SrLa2CoO5 (I4/mcm)

The starting structure is that of BaLa2ZnO5 (I4/mcm), with Zn replaced by Co, and Ba replaced by Sr.

VASP relaxed the atoms and the lattice in PBE+U, with PBE PAW potentials (O, Co, Sr_sv, La), a 520 eV cutoff, Gaussian smearing of 0.05 eV, U = 3.32 eV on Co d and 5×5×5 k-points along the computed cell's own vectors. r2SCAN was run once at that geometry, with no U, from the same starting spins. The spins are collinear and spin–orbit coupling is left out, so no moment has an orbital part. An atom's moment is the part within a sphere round it, so the atoms' moments needn't add up to the cell's. In a test, such moments on V to Ni lay typically 0.2 to 0.4 μB from measured ordered moments. In a test, a search of spin orders like the one below ended with antiparallel spins for three in four known antiferromagnets, and with parallel ones for seven in eight ferromagnets.

Computing times, on virtual CPUs of a shared server
Method | k-points | Work | Runs | Total CPU time
PBE+U (VASP) | 5×5×5 | 1 cell of 18 atoms, relaxed | 5 | 2.6 h
r2SCAN (VASP) | 5×5×5 | 1 cell of 18 atoms, fixed geometry | 1 | 55 min
A total includes any relaxation, mostly from another method's geometry, and further runs for band edges, spin states, other properties or references, whose cells and meshes can differ.

The PBE+U formation energy is against the pure elements, each relaxed by the same method but with no U on Co. It includes the fitted corrections of Wang et al. (2021) that the Materials Project uses: −0.687 eV for each O and −1.638 eV for each Co. In a test on known compounds, such values lay typically 0.05 eV per atom from measured enthalpies, and over 0.18 in one case of ten. It doesn't show whether the crystal is stable against other compounds.

Property | Method and value
Net spin moment of the 18-atom cell | PBE+U gives 0.00 μB, r2SCAN gives 0.00 μB
Formation energy | PBE+U gives −3.077 eV/atom
Volume | PBE+U gives 15.12 Å³ per atom

In PBE+U the state given has antiparallel spins that cancel, and a gap at the computed k-points. Its spins started with sizes of 4 μB on Co. The crystal was first relaxed from a start with parallel spins, and one other pattern of signs was then tried at that geometry. That lay 3 meV per atom of Co below the first state, so it was relaxed in its turn and is the one given. The first had parallel spins, with a net moment of 6.00 μB for this cell. So small a difference leaves the true order open. The relaxation kept the symmetry of the atoms and their starting spins. Any distortions of under 0.02 Å were then averaged out.

The crystal is tetragonal (I4/mcm). Its 18-atom cell in fractional coordinates:
a, b, c = 7.554, 7.554, 7.554 Å; α, β, γ = 126.05°, 126.05°, 79.8°
O 0.2839 0.7839 0.7964
O 0.0125 0.5125 0.7964
O 0.7161 0.2161 0.2036
O 0.2161 0.0125 0.5
O 0.5125 0.7161 0.5
O 0.7839 0.9875 0.5
O 0.4875 0.2839 0.5
O 0.9875 0.4875 0.2036
O 0 0 0
O 0.5 0.5 0
Co 0.25 0.75 0.5
Co 0.75 0.25 0.5
Sr 0.75 0.75 0
Sr 0.25 0.25 0
La 0.325 0.825 0.1499
La 0.825 0.675 0.5
La 0.175 0.325 0.5
La 0.675 0.175 0.8501

Spin moments in μB, in the same order of atoms:
PBE+U: 0.06 −0.06 −0.06 0.06 0.06 −0.06 −0.06 0.06 0.00 0.00 2.59 −2.59 0.00 0.00 0.00 0.00 0.00 0.00
r2SCAN: 0.08 −0.08 −0.08 0.08 0.08 −0.08 −0.08 0.08 0.00 0.00 2.52 −2.52 0.00 0.00 0.00 0.00 0.00 0.00